Al3BSb3As (Amm2)

This crystal was derived from Ga3BP4 (Amm2; itself made from GaP by substitution) by replacing Ga by Al, then replacing P by Sb, then replacing 25% of the Sb by As in an ordered pattern.

Method
We optimised the atoms and lattice with plane-wave r2SCAN in our DFT code, keeping the symmetry. We then ran the hybrid HSE06 (PySCF) on the result. For comparison we relaxed it with PBEsol (our DFT code).

Computing times, on virtual CPUs of a shared AMD EPYC server
Method | k-points | One run
r2SCAN (our DFT code) | 6×4×4 | 74 s on 1 CPU
r2SCAN (VASP) | 6×4×4 | not given
PBEsol (our DFT code) | 6×4×4 | 35 s on 1 CPU
mBJ (VASP) | 6×4×4 | not given
HSE06 (PySCF) | 4×2×2 | not given
One run is the wall time to compute the 8-atom cell from scratch, at fixed geometry with those k-points, plus any analysis of its bands, orbitals and charges, which differs between methods.

Spin-orbit coupling is left out of the properties listed below, though the crystal holds Sb.

Structure
The crystal is orthorhombic (Amm2). Its primitive cell in extended XYZ format, in Å:
8
Lattice="4.0978 0 0 0 4.1375 5.8737 0 -4.1375 5.8737" pbc="T T T"
B 0 0 0.014
As 2.049 0 4.422
Sb 0 -2.238 7.221
Sb 0 2.238 7.221
Sb 2.049 0 10.469
Al 2.049 -1.972 2.996
Al 2.049 1.972 2.996
Al 0 0 5.777

Properties
Property | Method and value
Band gap (eV) | r2SCAN gives 0.41, HSE06 gives 0.84, PBEsol gives 0.18
Formation energy (eV/atom) | r2SCAN gives −0.114, PBEsol gives 0.016
Volume per atom (Å³) | r2SCAN gives 24.90, PBEsol gives 24.62
Bulk modulus (GPa) | PBEsol gives 66

In r2SCAN the gap is direct; the valence edge is mainly Sb p.

Stability
At 0 K, r2SCAN finds no imaginary vibration at the zone centre. Its r2SCAN energy of mixing from Al3BSb4 and Al3BAs4 in the Amm2 structure is −43 meV/atom.